Relaxed structures: Mg2Cd3ZnTe6

One point defect at a time was put into Mg2Cd3ZnTe6: Mg vacancy (site 2 of 2); Zn-on-Mg antisite (site 2 of 2). The perfect cell has 36 atoms. Its lattice was held, and the atoms relaxed.

Mg2Cd3ZnTe6 (Cm), relaxed in r2SCAN+D3(BJ)-ATM:
{"group": "Cm", "cell": {"a": 15.043, "b": 4.534, "c": 12.877, "beta": 115.22}, "sites": [["Cd", "2a", 0.1683, 0.5, 0.329], ["Cd", "2a", 0.335, 0, 0.666], ["Cd", "2a", 0.4999, 0.5, 0.0036], ["Mg", "2a", 0.1671, 0.5, 0.8385], ["Mg", "2a", 0.4978, 0.5, 0.4954], ["Te", "2a", 0.0043, 0.5, 0.6245], ["Te", "2a", 0.166, 0, 0.4569], ["Te", "2a", 0.1726, 0, 0.9676], ["Te", "2a", 0.3318, 0.5, 0.7933], ["Te", "2a", 0.3345, 0.5, 0.2807], ["Te", "2a", 0.4911, 0, 0.1279], ["Zn", "2a", 0.3317, 0, 0.1665]]}

A neutral Mg vacancy (site 2 of 2) in Mg2Cd3ZnTe6 (Cm), 36-atom cell, relaxed in r2SCAN:
35
Lattice="-7.5581 -6.8357 0.0085 -7.5581 6.8357 0.0085 5.4974 0 -11.7112" pbc="T T T"
Te -4.844 -2.278 -11.318
Te 2.709 0 -11.341
Te -4.844 2.278 -11.318
Mg -5.448 -4.563 -9.758
Mg -5.457 0 -9.785
Mg -5.448 4.563 -9.758
Te -0.664 -2.273 -9.269
Te -8.21 0 -9.252
Te -0.664 2.273 -9.269
Cd -1.516 -4.559 -7.778
Cd -1.516 4.559 -7.778
Cd -1.339 0 -7.691
Te -4.249 -4.679 -7.252
Te -4.153 0 -7.277
Te -4.249 4.679 -7.252
Mg -4.802 -2.348 -5.83
Mg -4.802 2.348 -5.83
Te 0.26 0 -5.374
Te -7.578 -2.278 -5.342
Te -7.578 2.278 -5.342
Cd -0.709 -2.198 -3.918
Cd -8.394 0 -3.855
Cd -0.709 2.198 -3.918
Te -3.498 -2.285 -3.297
Te -11.152 0 -3.336
Te -3.498 2.285 -3.297
Zn -11.636 -2.23 -1.96
Zn -4.079 0 -1.973
Zn -11.636 2.23 -1.96
Te -6.718 -4.548 -1.502
Te -6.728 0 -1.517
Te -6.718 4.548 -1.502
Cd -7.538 -2.271 -0.027
Cd -15.078 0 -0.016
Cd -7.538 2.271 -0.027

A neutral Mg vacancy (site 2 of 2) in Mg2Cd3ZnTe6 (Cm), 36-atom cell, relaxed in PBEsol:
35
Lattice="-7.4891 -6.781 0.0082 -7.4891 6.781 0.0082 5.4469 0 -11.6312" pbc="T T T"
Te -4.795 -2.262 -11.259
Te 2.684 0 -11.271
Te -4.795 2.262 -11.259
Mg -5.385 -4.522 -9.669
Mg -5.405 0 -9.72
Mg -5.385 4.522 -9.669
Te -0.672 -2.265 -9.195
Te -8.155 0 -9.181
Te -0.672 2.265 -9.195
Cd -1.532 -4.526 -7.717
Cd -1.532 4.526 -7.717
Cd -1.306 0 -7.632
Te -4.096 0 -7.225
Te -4.235 -4.734 -7.146
Te -4.235 4.734 -7.146
Mg -4.75 -2.35 -5.803
Mg -4.75 2.35 -5.803
Te -7.523 -2.259 -5.307
Te 0.312 0 -5.346
Te -7.523 2.259 -5.307
Cd -0.689 -2.171 -3.9
Cd -0.689 2.171 -3.9
Cd -8.331 0 -3.826
Te -11.082 0 -3.364
Te -3.454 -2.265 -3.276
Te -3.454 2.265 -3.276
Zn -11.523 -2.209 -1.964
Zn -4.043 0 -1.967
Zn -11.523 2.209 -1.964
Te -6.655 -4.512 -1.497
Te -6.671 0 -1.513
Te -6.655 4.512 -1.497
Cd -7.461 -2.252 -0.027
Cd -14.939 0 -0.019
Cd -7.461 2.252 -0.027

A neutral Mg vacancy (site 2 of 2) in Mg2Cd3ZnTe6 (Cm), 36-atom cell, relaxed in r2SCAN+D3(BJ)-ATM:
35
Lattice="-7.5217 -6.8016 0.0091 -7.5217 6.8016 0.0091 5.4719 0 -11.6569" pbc="T T T"
Te -4.824 -2.267 -11.266
Te 2.692 0 -11.285
Te -4.824 2.267 -11.266
Mg -5.415 -4.539 -9.701
Mg -5.427 0 -9.736
Mg -5.415 4.539 -9.701
Te -0.659 -2.267 -9.223
Te -8.169 0 -9.204
Te -0.659 2.267 -9.223
Cd -1.523 -4.538 -7.737
Cd -1.32 0 -7.652
Cd -1.523 4.538 -7.737
Te -4.244 -4.689 -7.192
Te -4.125 0 -7.241
Te -4.244 4.689 -7.192
Mg -4.773 -2.342 -5.811
Mg -4.773 2.342 -5.811
Te 0.292 0 -5.352
Te -7.538 -2.266 -5.318
Te -7.538 2.266 -5.318
Cd -0.699 -2.184 -3.903
Cd -0.699 2.184 -3.903
Cd -8.365 0 -3.839
Te -3.478 -2.271 -3.287
Te -11.119 0 -3.35
Te -3.478 2.271 -3.287
Zn -11.576 -2.217 -1.959
Zn -4.059 0 -1.967
Zn -11.576 2.217 -1.959
Te -6.683 -4.524 -1.494
Te -6.698 0 -1.516
Te -6.683 4.524 -1.494
Cd -7.504 -2.257 -0.024
Cd -15.008 0 -0.013
Cd -7.504 2.257 -0.024

A neutral Zn-on-Mg antisite (site 2 of 2) in Mg2Cd3ZnTe6 (Cm), 36-atom cell, relaxed in r2SCAN:
36
Lattice="-7.5581 -6.8357 0.0085 -7.5581 6.8357 0.0085 5.4974 0 -11.7112" pbc="T T T"
Te -4.853 -2.283 -11.329
Te 2.702 0 -11.321
Te -4.853 2.283 -11.329
Mg 2.072 -2.273 -9.79
Mg -5.463 0 -9.806
Mg 2.072 2.273 -9.79
Te -0.675 -2.299 -9.272
Te -8.209 0 -9.275
Te -0.675 2.299 -9.272
Cd -1.437 -4.581 -7.777
Cd -1.363 0 -7.784
Cd -1.437 4.581 -7.777
Te -4.161 0 -7.299
Te -4.219 -4.649 -7.239
Te -4.219 4.649 -7.239
Mg -4.796 -2.297 -5.795
Zn -12.37 0 -5.774
Mg -4.796 2.297 -5.795
Te 0.107 0 -5.366
Te -7.553 -2.277 -5.344
Te -7.553 2.277 -5.344
Cd -0.703 -2.264 -3.868
Cd -8.318 0 -3.859
Cd -0.703 2.264 -3.868
Te -11.119 0 -3.37
Te -3.49 -2.27 -3.291
Te -3.49 2.27 -3.291
Zn -11.658 -2.274 -1.966
Zn -11.658 2.274 -1.966
Zn -4.104 0 -1.944
Te -6.717 -4.556 -1.49
Te -6.734 0 -1.502
Te -6.717 4.556 -1.49
Cd -7.538 -2.276 -0.034
Cd 0.02 0 -0.041
Cd -7.538 2.276 -0.034

A neutral Zn-on-Mg antisite (site 2 of 2) in Mg2Cd3ZnTe6 (Cm), 36-atom cell, relaxed in PBEsol:
36
Lattice="-7.4891 -6.781 0.0082 -7.4891 6.781 0.0082 5.4469 0 -11.6312" pbc="T T T"
Te -4.803 -2.265 -11.269
Te 2.684 0 -11.256
Te -4.803 2.265 -11.269
Mg 2.056 -2.256 -9.723
Mg -5.41 0 -9.745
Mg 2.056 2.256 -9.723
Te -0.683 -2.283 -9.206
Te -8.146 0 -9.211
Te -0.683 2.283 -9.206
Cd -1.427 -4.545 -7.723
Cd -1.344 0 -7.731
Cd -1.427 4.545 -7.723
Te -4.113 0 -7.251
Te -4.18 -4.623 -7.182
Te -4.18 4.623 -7.182
Mg -4.749 -2.28 -5.75
Mg -4.749 2.28 -5.75
Zn -12.257 0 -5.724
Te -7.498 -2.259 -5.304
Te 0.102 0 -5.326
Te -7.498 2.259 -5.304
Cd -0.696 -2.244 -3.84
Cd -8.243 0 -3.831
Cd -0.696 2.244 -3.84
Te -3.452 -2.251 -3.258
Te -11.018 0 -3.345
Te -3.452 2.251 -3.258
Zn -11.55 -2.254 -1.96
Zn -11.55 2.254 -1.96
Zn -4.067 0 -1.933
Te -6.657 -4.519 -1.481
Te -6.676 0 -1.493
Te -6.657 4.519 -1.481
Cd -7.464 -2.258 -0.036
Cd -14.954 0 -0.027
Cd -7.464 2.258 -0.036

A neutral Zn-on-Mg antisite (site 2 of 2) in Mg2Cd3ZnTe6 (Cm), 36-atom cell, relaxed in r2SCAN+D3(BJ)-ATM:
36
Lattice="-7.5217 -6.8016 0.0091 -7.5217 6.8016 0.0091 5.4719 0 -11.6569" pbc="T T T"
Te -4.831 -2.271 -11.276
Te 2.688 0 -11.267
Te -4.831 2.271 -11.276
Mg -5.433 0 -9.76
Mg 2.066 -2.263 -9.743
Mg 2.066 2.263 -9.743
Te -0.669 -2.288 -9.229
Te -8.166 0 -9.232
Te -0.669 2.288 -9.229
Cd -1.431 -4.558 -7.74
Cd -1.354 0 -7.748
Cd -1.431 4.558 -7.74
Te -4.14 0 -7.264
Te -4.201 -4.626 -7.204
Te -4.201 4.626 -7.204
Mg -4.77 -2.285 -5.768
Mg -4.77 2.285 -5.768
Zn -12.309 0 -5.744
Te -7.514 -2.265 -5.318
Te 0.108 0 -5.34
Te -7.514 2.265 -5.318
Cd -0.702 -2.253 -3.849
Cd -8.279 0 -3.839
Cd -0.702 2.253 -3.849
Te -11.066 0 -3.353
Te -3.474 -2.259 -3.276
Te -3.474 2.259 -3.276
Zn -11.601 -2.262 -1.958
Zn -11.601 2.262 -1.958
Zn -4.083 0 -1.936
Te -6.683 -4.534 -1.482
Te -6.7 0 -1.494
Te -6.683 4.534 -1.482
Cd -7.503 -2.265 -0.033
Cd 0.017 0 -0.04
Cd -7.503 2.265 -0.033
